Relaxed structures: Ag2GaS3

Films of Ag2GaS3 with (010) faces were cut to different thicknesses. Each has the bulk's composition, and bare surfaces. Indices refer to the conventional cell of the ordered crystal (Cc). On the cubic axes of the simpler crystal in which Ga and Ag aren't told apart, (010) is of the type {110}. The in-plane lattice was held at the bulk's, and all atoms relaxed.

Ag2GaS3 (Cc), relaxed in PBEsol:
{"group": "Cc", "cell": {"a": 6.751, "b": 11.952, "c": 6.66, "beta": 108.17}, "sites": [["Ag", "4a", 0.0002, 0.0878, 0.0014], ["Ag", "4a", 0.4943, 0.2468, 0.0002], ["Ga", "4a", 0.4828, 0.0798, 0.4887], ["S", "4a", 0.1086, 0.4258, 0.3554], ["S", "4a", 0.1119, 0.2632, 0.8846], ["S", "4a", 0.13, 0.0831, 0.3846]]}

Ag2GaS3 (Cc), relaxed in r2SCAN+D4:
{"group": "Cc", "cell": {"a": 6.755, "b": 12.117, "c": 6.649, "beta": 107.37}, "sites": [["Ag", "4a", 0.0008, 0.0902, 0.0014], ["Ag", "4a", 0.4954, 0.2475, 0.9999], ["Ga", "4a", 0.4824, 0.0782, 0.4885], ["S", "4a", 0.1058, 0.4273, 0.352], ["S", "4a", 0.1105, 0.2668, 0.8866], ["S", "4a", 0.1328, 0.0815, 0.3867]]}

The (010) surface of Ag2GaS3 (Cc), 6.0 Å film, relaxed in r2SCAN:
12
Lattice="6.6823 0.0362 0 -2.0768 6.4713 0 0 0 17.2024" pbc="T T F"
S 0.152 2.553 6.34
S 2.365 5.577 6.323
Ga 2.066 3.478 6.918
Ag 6.455 0.289 7.216
S 3.482 2.412 8.278
Ag -0.791 3.089 8.629
Ag 1.512 6.342 8.574
S -0.898 5.629 8.924
Ag 2.075 3.506 9.987
Ga 6.446 0.261 10.284
S 0.062 2.323 10.879
S 2.454 5.807 10.863

The (010) surface of Ag2GaS3 (Cc), 6.0 Å film, relaxed in PBEsol:
12
Lattice="6.6601 -0.0001 0 -2.1047 6.4145 0 0 0 17.2024" pbc="T T F"
S 2.319 5.531 6.347
S 0.127 2.512 6.356
Ga 2.044 3.428 6.992
Ag 6.38 0.277 7.289
S 3.486 2.354 8.337
Ag -0.767 3.04 8.618
Ag 1.511 6.247 8.585
S -0.896 5.561 8.866
Ag 1.998 3.484 9.913
Ga 6.426 0.221 10.21
S 2.405 5.719 10.846
S 0.042 2.324 10.855

The (010) surface of Ag2GaS3 (Cc), 6.0 Å film, relaxed in r2SCAN+D4:
12
Lattice="6.6492 0.0433 0 -2.0595 6.4341 0 0 0 17.2024" pbc="T T F"
S 0.144 2.542 6.327
S 2.351 5.562 6.315
Ga 2.059 3.463 6.91
Ag 6.421 0.295 7.23
S 3.472 2.399 8.271
Ag -0.767 3.059 8.624
Ag 1.528 6.298 8.578
S -0.882 5.594 8.931
Ag 2.066 3.49 9.972
Ga 6.413 0.267 10.293
S 0.056 2.323 10.888
S 2.439 5.78 10.875

The (010) surface of Ag2GaS3 (Cc), 12.0 Å film, relaxed in r2SCAN:
24
Lattice="6.6823 0.0362 0 -2.0768 6.4713 0 0 0 23.1787" pbc="T T F"
S 0.232 2.513 6.287
S 2.322 5.516 6.286
Ag 6.302 0.334 7.035
Ga 2.06 3.477 7.016
S 3.424 2.474 8.446
Ag -0.9 3.274 8.365
Ag 1.292 6.423 8.378
S -1.064 5.726 8.771
S 0.076 2.37 10.52
Ag 2.395 3.213 10.589
Ga 0.069 0.094 10.66
S 2.49 5.817 10.678
Ga 3.411 0.112 12.519
S -0.852 5.799 12.5
Ag -0.946 3.195 12.59
S 3.418 2.388 12.658
S 2.277 5.745 14.407
S 0.083 2.456 14.733
Ag 2.441 3.292 14.813
Ag -2.049 6.404 14.801
Ag 2.961 0.316 16.144
Ga 5.402 3.495 16.163
S 3.573 2.531 16.891
S -1.019 5.498 16.893

The (010) surface of Ag2GaS3 (Cc), 12.0 Å film, relaxed in PBEsol:
24
Lattice="6.6601 -0.0001 0 -2.1047 6.4145 0 0 0 23.1787" pbc="T T F"
S 0.191 2.477 6.364
S 2.275 5.48 6.358
Ga 2.014 3.446 7.129
Ag 6.263 0.3 7.159
Ag -0.918 3.222 8.415
Ag 1.282 6.356 8.435
S 3.409 2.426 8.537
S -1.049 5.655 8.784
S 0.064 2.361 10.539
Ag 2.355 3.177 10.614
Ga 0.086 0.077 10.661
S 2.445 5.719 10.662
Ga 3.416 0.077 12.518
S -0.885 5.719 12.517
S 3.394 2.361 12.64
Ag -0.975 3.177 12.564
S 2.281 5.655 14.395
S 0.079 2.426 14.642
Ag -2.048 6.356 14.743
Ag 2.412 3.222 14.763
Ag 2.933 0.3 16.02
Ga 5.344 3.446 16.049
S 3.521 2.477 16.815
S -1.055 5.48 16.821

The (010) surface of Ag2GaS3 (Cc), 12.0 Å film, relaxed in r2SCAN+D4:
24
Lattice="6.6492 0.0433 0 -2.0595 6.4341 0 0 0 23.1787" pbc="T T F"
S 0.221 2.5 6.282
S 2.313 5.5 6.276
Ga 2.043 3.468 7.017
Ag 6.274 0.336 7.07
Ag -0.895 3.242 8.368
Ag 1.307 6.39 8.381
S 3.4 2.469 8.457
S -1.036 5.685 8.789
S 0.077 2.359 10.521
Ag 2.384 3.203 10.596
Ga 0.076 0.089 10.667
S 2.486 5.788 10.67
Ga 3.401 0.11 12.511
S -0.838 5.767 12.508
Ag -0.941 3.181 12.582
S 3.401 2.381 12.658
S 2.289 5.707 14.39
S 0.075 2.448 14.722
Ag 2.43 3.263 14.81
Ag -2.017 6.368 14.798
Ag 2.949 0.314 16.109
Ga 5.368 3.489 16.161
S 3.545 2.522 16.897
S -1.012 5.478 16.903

The (010) surface of Ag2GaS3 (Cc), 17.9 Å film, relaxed in r2SCAN:
36
Lattice="6.6823 0.0362 0 -2.0768 6.4713 0 0 0 29.155" pbc="T T F"
S 0.216 2.545 6.246
S 2.32 5.508 6.235
Ag 6.274 0.364 6.959
Ga 2.066 3.467 6.968
Ag -0.9 3.298 8.347
Ag 1.274 6.409 8.321
S 3.433 2.46 8.383
S -1.093 5.756 8.698
S 0.045 2.387 10.527
Ag 2.365 3.228 10.504
Ga 0.046 0.117 10.587
S 2.481 5.813 10.628
S -0.85 5.783 12.407
Ga 3.407 0.112 12.469
S 3.38 2.373 12.581
Ag -0.991 3.199 12.622
S 2.267 5.759 14.366
Ag 0.005 0.016 14.523
Ag 2.308 3.27 14.632
S -0.035 2.506 14.789
Ag 1.311 6.453 16.533
S -0.999 5.59 16.574
S 3.53 2.565 16.748
Ga -0.973 3.329 16.686
S 0.178 2.559 18.527
Ga 2.349 3.371 18.568
S 2.348 5.641 18.628
Ag -2.014 6.445 18.651
S 3.286 2.538 20.457
Ag 3.479 0.08 20.808
Ag 5.653 3.191 20.834
S -0.946 5.677 20.772
Ga 6.445 0.25 22.187
Ag 1.895 3.582 22.196
S 0.017 2.254 22.92
S 2.519 5.799 22.909

The (010) surface of Ag2GaS3 (Cc), 17.9 Å film, relaxed in PBEsol:
36
Lattice="6.6601 -0.0001 0 -2.1047 6.4145 0 0 0 29.155" pbc="T T F"
S 0.175 2.51 6.359
S 2.275 5.472 6.369
Ag 6.241 0.334 7.142
Ga 2.014 3.433 7.134
Ag -0.923 3.236 8.433
Ag 1.257 6.338 8.436
S 3.412 2.408 8.528
S -1.082 5.67 8.767
Ga 0.059 0.097 10.641
S 0.035 2.371 10.581
Ag 2.323 3.197 10.579
S 2.428 5.72 10.675
Ga 3.399 0.093 12.524
S -0.888 5.703 12.48
S 3.36 2.358 12.615
Ag -1.01 3.176 12.626
S 2.256 5.689 14.416
Ag 0.013 0.031 14.527
Ag 2.291 3.238 14.628
S -0.021 2.481 14.739
S -1.023 5.565 16.54
Ag 1.268 6.383 16.529
Ga -0.983 3.3 16.631
S 3.495 2.496 16.675
S 0.15 2.513 18.48
Ga 2.337 3.304 18.514
S 2.313 5.579 18.574
Ag -2.059 6.405 18.576
S 3.3 2.463 20.388
S -0.971 5.615 20.627
Ag 3.46 0.029 20.723
Ag -1.021 3.13 20.719
Ga 6.397 0.226 22.021
Ag 1.859 3.542 22.013
S -0.003 2.265 22.786
S 2.452 5.718 22.796

The (010) surface of Ag2GaS3 (Cc), 17.9 Å film, relaxed in r2SCAN+D4:
36
Lattice="6.6492 0.0433 0 -2.0595 6.4341 0 0 0 29.155" pbc="T T F"
S 2.314 5.491 6.244
S 0.211 2.537 6.252
Ag 6.248 0.373 6.997
Ga 2.057 3.456 6.984
Ag 1.285 6.37 8.343
S 3.419 2.449 8.401
Ag -0.887 3.27 8.362
S -1.073 5.718 8.724
S 0.044 2.378 10.542
Ag 2.355 3.216 10.513
Ga 0.047 0.114 10.604
S 2.473 5.782 10.638
S -0.842 5.747 12.421
Ga 3.388 0.114 12.476
S 3.363 2.368 12.585
Ag -0.985 3.184 12.631
S 2.261 5.727 14.368
Ag 0.003 0.01 14.525
Ag 2.298 3.249 14.63
S -0.034 2.488 14.787
Ag 1.31 6.422 16.525
S -0.992 5.563 16.57
S 3.513 2.552 16.734
Ga -0.967 3.309 16.679
S 0.178 2.543 18.517
Ga 2.342 3.353 18.551
S 2.339 5.616 18.613
Ag -2 6.411 18.642
S 3.282 2.523 20.431
Ag 3.467 0.075 20.793
Ag 5.64 3.174 20.812
S -0.935 5.645 20.754
Ga 6.411 0.26 22.171
Ag 1.893 3.569 22.158
S 0.019 2.253 22.911
S 2.506 5.776 22.903
